Computed properties of Ca2AlNbO6 (Fm-3m)

Ca2AlNbO6 was modelled from Sr2AlNbO6 (Fm-3m) by replacing Sr by Ca.

Method
HSE06: hybrid DFT (VASP), gave the structure
r2SCAN: meta-GGA DFT (VASP), relaxed for itself
SevenNet-l3i5: machine-learned potential, relaxed for itself

Computing times, on virtual CPUs of a shared Intel Xeon server
Method | k-points | One run
HSE06 (VASP) | 3×3×3 | 7 min on 4 CPUs
r2SCAN (VASP) | 6×6×6 | 2.1 min on 1 CPU
revTPSS (VASP) | 6×6×6 | 2.4 min on 1 CPU
r2SCANh (VASP) | 3×3×3 | 2.1 min on 16 CPUs
SevenNet-l3i5 | n/a | 1.2 s on 1 CPU
One run is the wall time to compute the 10-atom cell from scratch, at fixed geometry with those k-points, plus any analysis of its bands, orbitals and charges, which differs between methods. Semilocal runs correct the energies, forces and stresses of HSE06 (VASP) and r2SCANh (VASP) for a coarse k-mesh, and a single run's time leaves them out.

A machine-learned potential finds that this structure, once disturbed, distorts and gains at least 58 meV per atom. The HSE06 k-mesh is coarse, which can put its gap about 0.05 eV off.

Structure
The crystal is cubic, Fm-3m (No. 225), with a = 7.656 Å. Its sites are O 24e (0, 0, 0.245); Al 4a (0, 0, 0); Ca 8c (1/4, 1/4, 1/4); Nb 4b (0, 0, 1/2). Nb has 6 O at 1.95 Å; Al has 6 O at 1.88 Å.

Properties
Property | Method and value
Band gap (eV) | HSE06 gives 4.61, r2SCAN gives 3.47
Formation energy (eV/atom) | HSE06 gives −3.109, r2SCAN gives −3.293, SevenNet-l3i5 gives −2.901
Volume per atom (Å³) | HSE06 gives 11.22, r2SCAN gives 11.28, SevenNet-l3i5 gives 11.69
Bulk modulus (GPa) | HSE06 gives 193, r2SCAN gives 192, SevenNet-l3i5 gives 176
Harmonic-mean electron mass (m_e) | r2SCAN gives 0.863
Shear modulus (GPa) | HSE06 gives 114, r2SCAN gives 114, SevenNet-l3i5 gives 92

In HSE06 the gap is direct; the valence edge is mainly O p; the conduction edge is mainly Nb d.

Experiment
A sample of this composition has been made, with a cell that fits P21/c (Barnes et al., 2006).

Stability
At 0 K, PBEsol in the program VASP finds it unstable, with imaginary vibration at the zone centre (down to 194i cm⁻¹).